Relaxed structures: MgCdBe2Te4

In MgCdBe2Te4, every Te atom was replaced by S or Se. Each began in the structure of MgCdBe2Te4, and the atoms and the lattice relaxed within its symmetry.

MgCdBe2Te4 (P3m1), relaxed in WC (GPAW):
{"group": "P3m1", "cell": {"a": 4.212, "c": 14.333}, "sites": [["Be", "1a", 0, 0, 0.2646], ["Be", "1c", "2/3", "1/3", 0.4874], ["Cd", "1c", "2/3", "1/3", 0.0206], ["Mg", "1a", 0, 0, 0.7399], ["Te", "1a", 0, 0, 0.4353], ["Te", "1a", 0, 0, 0.9323], ["Te", "1c", "2/3", "1/3", 0.2134], ["Te", "1c", "2/3", "1/3", 0.6564]]}

MgCdBe2Te4 (P3m1), relaxed in N12 (VASP):
{"group": "P3m1", "cell": {"a": 4.224, "c": 14.3}, "sites": [["Be", "1a", 0, 0, 0.2655], ["Be", "1c", "2/3", "1/3", 0.4883], ["Cd", "1c", "2/3", "1/3", 0.0193], ["Mg", "1a", 0, 0, 0.7387], ["Te", "1a", 0, 0, 0.4359], ["Te", "1a", 0, 0, 0.9306], ["Te", "1c", "2/3", "1/3", 0.214], ["Te", "1c", "2/3", "1/3", 0.6575]]}

MgCdBe2Te4 (P3m1), relaxed in r2SCAN+D3(BJ) (GPAW):
{"group": "P3m1", "cell": {"a": 4.221, "c": 14.356}, "sites": [["Be", "1a", 0, 0, 0.2651], ["Be", "1c", "2/3", "1/3", 0.4887], ["Cd", "1c", "2/3", "1/3", 0.0199], ["Mg", "1a", 0, 0, 0.7394], ["Te", "1a", 0, 0, 0.4356], ["Te", "1a", 0, 0, 0.9306], ["Te", "1c", "2/3", "1/3", 0.213], ["Te", "1c", "2/3", "1/3", 0.6577]]}

MgCdBe2Te4 (P3m1), relaxed in r2SCANh (VASP):
{"group": "P3m1", "cell": {"a": 4.249, "c": 14.396}, "sites": [["Be", "1a", 0, 0, 0.2654], ["Be", "1c", "2/3", "1/3", 0.4891], ["Cd", "1c", "2/3", "1/3", 0.0191], ["Mg", "1a", 0, 0, 0.7388], ["Te", "1a", 0, 0, 0.436], ["Te", "1a", 0, 0, 0.9302], ["Te", "1c", "2/3", "1/3", 0.2132], ["Te", "1c", "2/3", "1/3", 0.6582]]}

MgCdBe2S4 (P3m1), relaxed in PBEsol (VASP):
{"group": "P3m1", "cell": {"a": 3.695, "c": 12.598}, "sites": [["Be", "1a", 0, 0, 0.271], ["Be", "1c", "2/3", "1/3", 0.4877], ["Cd", "1c", "2/3", "1/3", 0.0233], ["Mg", "1a", 0, 0, 0.7338], ["S", "1a", 0, 0, 0.4367], ["S", "1a", 0, 0, 0.925], ["S", "1c", "2/3", "1/3", 0.2204], ["S", "1c", "2/3", "1/3", 0.6521]]}

MgCdBe2S4 (P3m1), relaxed in r2SCAN (VASP):
{"group": "P3m1", "cell": {"a": 3.723, "c": 12.647}, "sites": [["Be", "1a", 0, 0, 0.2717], ["Be", "1c", "2/3", "1/3", 0.4895], ["Cd", "1c", "2/3", "1/3", 0.0217], ["Mg", "1a", 0, 0, 0.733], ["S", "1a", 0, 0, 0.4371], ["S", "1a", 0, 0, 0.9233], ["S", "1c", "2/3", "1/3", 0.2197], ["S", "1c", "2/3", "1/3", 0.6538]]}

MgCdBe2S4 (P3m1), relaxed in WC (GPAW):
{"group": "P3m1", "cell": {"a": 3.698, "c": 12.598}, "sites": [["Be", "1a", 0, 0, 0.2705], ["Be", "1c", "2/3", "1/3", 0.4878], ["Cd", "1c", "2/3", "1/3", 0.0231], ["Mg", "1a", 0, 0, 0.7342], ["S", "1a", 0, 0, 0.4366], ["S", "1a", 0, 0, 0.9256], ["S", "1c", "2/3", "1/3", 0.2196], ["S", "1c", "2/3", "1/3", 0.6526]]}

MgCdBe2Se4 (P3m1), relaxed in PBEsol (VASP):
{"group": "P3m1", "cell": {"a": 3.892, "c": 13.26}, "sites": [["Be", "1a", 0, 0, 0.2688], ["Be", "1c", "2/3", "1/3", 0.4879], ["Cd", "1c", "2/3", "1/3", 0.0221], ["Mg", "1a", 0, 0, 0.7356], ["Se", "1a", 0, 0, 0.4365], ["Se", "1a", 0, 0, 0.927], ["Se", "1c", "2/3", "1/3", 0.2181], ["Se", "1c", "2/3", "1/3", 0.654]]}

MgCdBe2Se4 (P3m1), relaxed in r2SCAN (VASP):
{"group": "P3m1", "cell": {"a": 3.92, "c": 13.302}, "sites": [["Be", "1a", 0, 0, 0.2693], ["Be", "1c", "2/3", "1/3", 0.4897], ["Cd", "1c", "2/3", "1/3", 0.0206], ["Mg", "1a", 0, 0, 0.7349], ["Se", "1a", 0, 0, 0.437], ["Se", "1a", 0, 0, 0.9254], ["Se", "1c", "2/3", "1/3", 0.2174], ["Se", "1c", "2/3", "1/3", 0.6558]]}

MgCdBe2Se4 (P3m1), relaxed in WC (GPAW):
{"group": "P3m1", "cell": {"a": 3.893, "c": 13.257}, "sites": [["Be", "1a", 0, 0, 0.2683], ["Be", "1c", "2/3", "1/3", 0.4878], ["Cd", "1c", "2/3", "1/3", 0.022], ["Mg", "1a", 0, 0, 0.736], ["Se", "1a", 0, 0, 0.4364], ["Se", "1a", 0, 0, 0.9276], ["Se", "1c", "2/3", "1/3", 0.2175], ["Se", "1c", "2/3", "1/3", 0.6543]]}

MgCdBe2Se4 (P3m1), relaxed in r2SCAN+D3(BJ) (GPAW):
{"group": "P3m1", "cell": {"a": 3.893, "c": 13.255}, "sites": [["Be", "1a", 0, 0, 0.2689], ["Be", "1c", "2/3", "1/3", 0.4891], ["Cd", "1c", "2/3", "1/3", 0.0213], ["Mg", "1a", 0, 0, 0.7355], ["Se", "1a", 0, 0, 0.4367], ["Se", "1a", 0, 0, 0.9259], ["Se", "1c", "2/3", "1/3", 0.2172], ["Se", "1c", "2/3", "1/3", 0.6554]]}

MgCdBe2Se4 (P3m1), relaxed in r2SCANh (VASP):
{"group": "P3m1", "cell": {"a": 3.914, "c": 13.277}, "sites": [["Be", "1a", 0, 0, 0.2693], ["Be", "1c", "2/3", "1/3", 0.4896], ["Cd", "1c", "2/3", "1/3", 0.0205], ["Mg", "1a", 0, 0, 0.7349], ["Se", "1a", 0, 0, 0.437], ["Se", "1a", 0, 0, 0.9255], ["Se", "1c", "2/3", "1/3", 0.2173], ["Se", "1c", "2/3", "1/3", 0.6559]]}
